Relaxed structures: Cd2GeSiP4

In Cd2GeSiP4, a fraction x of the P atoms was replaced by As. Every composition used one cell of 8 atoms with 4 of these sites, and the atoms and the lattice relaxed.

Cd2GeSiP4 (I-4), relaxed in r2SCAN+SOC:
{"group": "I-4", "cell": {"a": 5.726, "c": 10.653}, "sites": [["Cd", "2a", 0, 0, 0], ["Cd", "2d", 0, 0.5, 0.75], ["Ge", "2b", 0, 0, 0.5], ["P", "8g", 0.2104, 0.2561, 0.372], ["Si", "2c", 0, 0.5, 0.25]]}

Cd2GeSiAs2P2 (C2), relaxed in PBEsol:
{"group": "C2", "cell": {"a": 8.176, "b": 10.912, "c": 5.746, "beta": 134.52}, "sites": [["As", "4c", 0.243, 0.1281, 0.9657], ["Cd", "2a", 0, 0.9899, 0], ["Cd", "2b", 0, 0.758, 0.5], ["Ge", "2a", 0, 0.4975, 0], ["P", "4c", 0.2105, 0.3721, 0.4658], ["Si", "2b", 0, 0.2542, 0.5]]}

Cd2GeSiAs2P2 (C2), relaxed in r2SCAN+SOC:
{"group": "C2", "cell": {"a": 8.24, "b": 10.894, "c": 5.792, "beta": 134.55}, "sites": [["As", "4c", 0.2433, 0.128, 0.962], ["Cd", "2a", 0, 0.9909, 0], ["Cd", "2b", 0, 0.7573, 0.5], ["Ge", "2a", 0, 0.4972, 0], ["P", "4c", 0.2076, 0.3721, 0.463], ["Si", "2b", 0, 0.2544, 0.5]]}

Cd2GeSiAs4 (I-4), relaxed in r2SCAN+SOC:
{"group": "I-4", "cell": {"a": 5.948, "c": 11.12}, "sites": [["As", "8g", 0.2156, 0.2558, 0.3721], ["Cd", "2a", 0, 0, 0], ["Cd", "2d", 0, 0.5, 0.75], ["Ge", "2b", 0, 0, 0.5], ["Si", "2c", 0, 0.5, 0.25]]}
